Ba2Ag2Cd2S5 (C2/m)

Ba2Ag2Cd2S5 was modelled from Ba2Cu2Cd2S5 (C2/m) by replacing Cu by Ag.

How was it computed?
HSE06: hybrid DFT, gave the structure
r2SCAN: meta-GGA DFT, relaxed for itself
PET-OMAD-S+D3(BJ): machine-learned potential, relaxed for itself
r2SCAN+D4: meta-GGA DFT, relaxed for itself

Computing times, on virtual CPUs of a shared Intel Xeon server
Method | k-points | One run
HSE06 | 4×4×2 | 1.7 min on 2 CPUs
r2SCAN | 7×7×3 | 3.6 min on 1 CPU
r2SCAN+D4 | 7×7×3 | 2.5 min on 1 CPU
HISS | 4×4×2 | 2.2 min on 2 CPUs
PET-OMAD-S+D3(BJ) | n/a | under 1 s on 1 CPU
One run is the wall time to compute the 11-atom cell from scratch, at fixed geometry with those k-points, plus any analysis of its bands, orbitals and charges, which differs between methods. Semilocal runs correct the energies, forces and stresses of HSE06 and HISS for a coarse k-mesh, and a single run's time leaves them out.

The formation energy's elemental references include the S8 molecule. The HSE06 k-mesh is coarse, which can put its gap about 0.05 eV off.

Where are the atoms?
data_Ba2Ag2Cd2S5
_symmetry_space_group_name_H-M 'C2/m'
_symmetry_Int_Tables_number 12
_cell_length_a 14.394
_cell_length_b 4.227
_cell_length_c 9.778
_cell_angle_alpha 90
_cell_angle_beta 111.05
_cell_angle_gamma 90
loop_
_atom_site_label
_atom_site_fract_x
_atom_site_fract_y
_atom_site_fract_z
S1 0 0 0
S2 0.1243 0 0.4022
S3 0.3365 0 0.1838
Ag1 0.3666 0 0.4556
Cd1 0.0535 0 0.7702
Ba1 0.6634 0 0.1782

What does the calculation predict?
Property | HSE06 | r2SCAN | PET-OMAD-S+D3(BJ) | r2SCAN+D4
Band gap (eV) | 2.05 | 1.62 | n/a | 1.65
Formation energy (eV/atom) | −1.166 | −1.237 | −1.121 | −1.274
Volume per atom (Å³) | 25.24 | 24.65 | 22.31 | 24.24
Bulk modulus (GPa) | n/a | n/a | 52 | n/a
Harmonic-mean electron mass (m_e) | n/a | 0.259 | n/a | 0.264
Harmonic-mean hole mass (m_e) | n/a | 0.53 | n/a | 0.53
Shear modulus (GPa) | n/a | n/a | 21 | n/a

In HSE06 the gap is direct.

What is known of its stability?
At 0 K, HSE06 finds no imaginary vibration at the zone centre.